Relaxed structures: RbAgO2

One point defect at a time was put into RbAgO2: O vacancy; Ag interstitial. The perfect cell has 32 atoms. Its lattice was held, and the atoms relaxed.

RbAgO2 (Pmmm), relaxed in PBEsol+D3(BJ) (our DFT code):
{"group": "Pmmm", "cell": {"a": 3.018, "b": 3.626, "c": 5.905}, "sites": [["Ag", "1g", 0, 0.5, 0.5], ["O", "2t", 0.5, 0.5, 0.2777], ["Rb", "1a", 0, 0, 0]]}

A neutral O vacancy in RbAgO2 (Pmmm), 32-atom cell, relaxed in r2SCAN (our DFT code):
{"group": "Fmm2", "cell": {"a": 12.186, "b": 15.102, "c": 12.023}, "sites": [["Ag", "8d", 0.122, 0, 0.5037], ["Ag", "8d", 0.1254, 0, 0.0001], ["Ag", "16e", 0.1251, 0.2471, 0.4992], ["O", "4a", 0, 0, 0.1115], ["O", "4a", 0, 0, 0.6112], ["O", "4a", 0, 0, 0.8896], ["O", "8b", 0.25, 0.25, 0.1092], ["O", "8b", 0.25, 0.25, 0.3893], ["O", "8c", 0, 0.2441, 0.3894], ["O", "8c", 0, 0.2464, 0.6091], ["O", "8d", 0.2433, 0, 0.1147], ["O", "8d", 0.2486, 0, 0.3897], ["Rb", "16e", 0.1248, 0.1226, 0.7527], ["Rb", "16e", 0.1266, 0.1281, 0.245]]}

A neutral O vacancy in RbAgO2 (Pmmm), 32-atom cell, relaxed in PBEsol (Quantum ESPRESSO):
{"group": "Fmm2", "cell": {"a": 12.161, "b": 15.128, "c": 11.876}, "sites": [["Ag", "8d", 0.1213, 0, 0.5037], ["Ag", "8d", 0.1257, 0, 0.9999], ["Ag", "16e", 0.1251, 0.2469, 0.4992], ["O", "4a", 0, 0, 0.1124], ["O", "4a", 0, 0, 0.613], ["O", "4a", 0, 0, 0.8884], ["O", "8b", 0.25, 0.25, 0.1104], ["O", "8b", 0.25, 0.25, 0.388], ["O", "8c", 0, 0.2439, 0.3881], ["O", "8c", 0, 0.2461, 0.6103], ["O", "8d", 0.2437, 0, 0.1157], ["O", "8d", 0.2478, 0, 0.3887], ["Rb", "16e", 0.1248, 0.1226, 0.7528], ["Rb", "16e", 0.1267, 0.1281, 0.2449]]}

A neutral O vacancy in RbAgO2 (Pmmm), 32-atom cell, relaxed in PBEsol+D3(BJ) (our DFT code):
{"group": "Fmm2", "cell": {"a": 12.07, "b": 14.504, "c": 11.81}, "sites": [["Ag", "8d", 0.1205, 0, 0.5025], ["Ag", "8d", 0.126, 0, 0.999], ["Ag", "16e", 0.1251, 0.2471, 0.4998], ["O", "4a", 0, 0, 0.1113], ["O", "4a", 0, 0, 0.6127], ["O", "4a", 0, 0, 0.8878], ["O", "8b", 0.25, 0.25, 0.1111], ["O", "8b", 0.25, 0.25, 0.3885], ["O", "8c", 0, 0.2437, 0.3886], ["O", "8c", 0, 0.2467, 0.6109], ["O", "8d", 0.2447, 0, 0.1142], ["O", "8d", 0.2473, 0, 0.3878], ["Rb", "16e", 0.1249, 0.1234, 0.7522], ["Rb", "16e", 0.1264, 0.1268, 0.2465]]}

A neutral Ag interstitial in RbAgO2 (Pmmm), 32-atom cell, spin-polarized, relaxed in r2SCAN (our DFT code):
{"group": "Fmmm", "cell": {"a": 12.023, "b": 12.186, "c": 15.102}, "sites": [["Ag", "4b", 0, 0, 0.5], ["Ag", "16m", 0, 0.1228, 0.1266], ["Ag", "16m", 0, 0.1312, 0.3589], ["O", "16n", 0.1091, 0, 0.3651], ["O", "16n", 0.1113, 0, 0.1226], ["O", "32p", 0.1118, 0.245, 0.1303], ["Rb", "16k", 0.25, 0.1249, 0.25], ["Rb", "16o", 0.245, 0.1259, 0]]}

A neutral Ag interstitial in RbAgO2 (Pmmm), 32-atom cell, spin-polarized, relaxed in PBEsol (Quantum ESPRESSO):
{"group": "Fmmm", "cell": {"a": 11.876, "b": 12.161, "c": 15.128}, "sites": [["Ag", "4b", 0, 0, 0.5], ["Ag", "16m", 0, 0.1229, 0.1273], ["Ag", "16m", 0, 0.1308, 0.3595], ["O", "16n", 0.1105, 0, 0.3657], ["O", "16n", 0.1127, 0, 0.1232], ["O", "32p", 0.1131, 0.2455, 0.1307], ["Rb", "16k", 0.25, 0.1249, 0.25], ["Rb", "16o", 0.2438, 0.126, 0]]}

A neutral Ag interstitial in RbAgO2 (Pmmm), 32-atom cell, spin-polarized, relaxed in PBEsol+D3(BJ) (our DFT code):
{"group": "Fmmm", "cell": {"a": 11.81, "b": 12.07, "c": 14.504}, "sites": [["Ag", "4b", 0, 0, 0.5], ["Ag", "16m", 0, 0.1228, 0.1254], ["Ag", "16m", 0, 0.1317, 0.356], ["O", "16n", 0.1101, 0, 0.3618], ["O", "16n", 0.1128, 0, 0.1213], ["O", "32p", 0.1133, 0.2451, 0.1298], ["Rb", "16k", 0.25, 0.125, 0.25], ["Rb", "16o", 0.2481, 0.126, 0]]}
